Relaxed structures: Mg5ZnSe6

The amount of Br in Mg5ZnSe6 was varied, by putting it in place of one Se atom (site 4 of 4) in cells of 24 and 12 atoms. In each cell the atoms and the lattice relaxed.

Mg5ZnSe6 (Cmmm), relaxed in vdW-DF-cx (SIESTA):
{"group": "Cmmm", "cell": {"a": 5.489, "b": 16.469, "c": 5.488}, "sites": [["Mg", "2a", 0, 0, 0], ["Mg", "4i", 0, 0.3341, 0], ["Mg", "4j", 0, 0.1664, 0.5], ["Se", "2b", 0, 0.5, 0], ["Se", "2d", 0, 0, 0.5], ["Se", "4i", 0, 0.1673, 0], ["Se", "4j", 0, 0.3364, 0.5], ["Zn", "2c", 0, 0.5, 0.5]]}

Br substituting for Se (site 4 of 4) in Mg5ZnSe6 (Cmmm), 8.33% Br, relaxed in PBE (VASP):
{"group": "C2/m", "cell": {"a": 10.98, "b": 11.038, "c": 8.754, "beta": 108.23}, "sites": [["Br", "2a", 0, 0, 0], ["Mg", "4i", 0.084, 0.5, 0.3357], ["Mg", "4i", 0.0887, 0, 0.3526], ["Mg", "4i", 0.241, 0.5, 0.9969], ["Mg", "8j", 0.1669, 0.2502, 0.6683], ["Se", "2b", 0, 0.5, 0], ["Se", "4e", 0.25, 0.25, 0], ["Se", "4i", 0.1665, 0, 0.6754], ["Se", "4i", 0.1688, 0.5, 0.6684], ["Se", "8j", 0.0846, 0.2487, 0.3373], ["Zn", "4g", 0, 0.2646, 0]]}

Br substituting for Se (site 4 of 4) in Mg5ZnSe6 (Cmmm), 8.33% Br, relaxed in vdW-DF-cx (SIESTA):
{"group": "C2/m", "cell": {"a": 11.006, "b": 11.029, "c": 8.75, "beta": 108.28}, "sites": [["Br", "2a", 0, 0, 0], ["Mg", "4i", 0.0838, 0.5, 0.334], ["Mg", "4i", 0.0883, 0, 0.3509], ["Mg", "4i", 0.2406, 0.5, 0.9966], ["Mg", "8j", 0.1667, 0.2501, 0.6677], ["Se", "2b", 0, 0.5, 0], ["Se", "4e", 0.25, 0.25, 0], ["Se", "4i", 0.1663, 0, 0.6753], ["Se", "4i", 0.1685, 0.5, 0.6676], ["Se", "8j", 0.0842, 0.2485, 0.3356], ["Zn", "4g", 0, 0.2615, 0]]}

Br substituting for Se (site 4 of 4) in Mg5ZnSe6 (Cmmm), 16.7% Br, relaxed in PBE (VASP):
12
Lattice="0 0 -5.545 -5.4834 0 0 -2.7417 8.4517 0" pbc="T T T"
Zn -2.742 0 -2.773
Se 0 0 -2.773
Mg -5.483 2.794 -2.773
Se -2.742 2.896 -2.773
Se -5.483 5.556 -2.773
Mg -2.742 5.657 -2.773
Br -2.742 0 0
Mg 0 0 0
Se -5.483 2.726 0
Mg -2.742 3.02 0
Mg -5.483 5.432 0
Se -2.742 5.725 0

Br substituting for Se (site 4 of 4) in Mg5ZnSe6 (Cmmm), 16.7% Br, relaxed in vdW-DF-cx (SIESTA):
12
Lattice="0 0 -5.5392 -5.5087 0 0 -2.7543 8.41 0" pbc="T T T"
Zn -2.754 0 -2.77
Se 0 0 -2.77
Mg -5.509 2.784 -2.77
Se -2.754 2.86 -2.77
Se -5.509 5.549 -2.77
Mg -2.754 5.626 -2.77
Br -2.754 0 0
Mg 0 0 0
Se -5.509 2.72 0
Mg -2.754 2.972 0
Mg -5.509 5.438 0
Se -2.754 5.69 0
